Trigonal Hg5S2SeTe2 from first principles

Hg5S2SeTe2 was built from Zn5S2SeTe2 (R3m; itself made from ZnS by substitution) by replacing Zn by Hg.

We optimised the atoms and lattice with plane-wave r2SCAN in our DFT code, keeping the symmetry. For comparison we relaxed it with PBEsol (our DFT code) and the machine-learned potential PET-OMat-S.

Computing times, on virtual CPUs of a shared AMD EPYC server
Method | k-points | One run
r2SCAN (our DFT code) | 7×7×7 | 2.1 min on 2 CPUs
PBEsol (our DFT code) | 7×7×7 | 2.2 min on 1 CPU
LAK (VASP) | 7×7×7 | not given
HSE06 (VASP) | 4×4×4 | not given
PET-OMat-S | n/a | under 1 s on 1 CPU
One run is the wall time to compute the 10-atom cell from scratch, at fixed geometry with those k-points, plus any analysis of its bands, orbitals and charges, which differs between methods.

The formation energy's elemental references include the S8 molecule.

Trigonal, R3m (No. 160, hexagonal axes), with a = 4.409 Å, c = 54.134 Å
S 3a (0, 0, 0.4843), 3a (0, 0, 0.2117)
Hg 3a (0, 0, 0.7389), 3a (0, 0, 0.1381), 3a (0, 0, 0.5319), 3a (0, 0, 0.2588), 3a (0, 0, 0.9983)
Se 3a (0, 0, 0.0884)
Te 3a (0, 0, 0.6863), 3a (0, 0, 0.9466)

At 0 K, r2SCAN finds a vibration that is very soft or unstable, though PBEsol finds no imaginary vibration at the zone centre.

Property | r2SCAN | PBEsol | PET-OMat-S
Formation energy (eV/atom) | −0.187 | −0.147 | −0.123
Volume per atom (Å³) | 30.38 | 29.55 | 31.62
Bulk modulus (GPa) | n/a | 48 | 39
Shear modulus (GPa) | n/a | 14 | 14
Debye temperature from elasticity (K) | n/a | 145 | 146
Highest TO phonon at Γ (cm⁻¹) | 260 | 258 | 248

It has no band gap in r2SCAN. The force field Stillinger-Weber disagrees on the highest TO phonon at Γ, giving 331 cm⁻¹.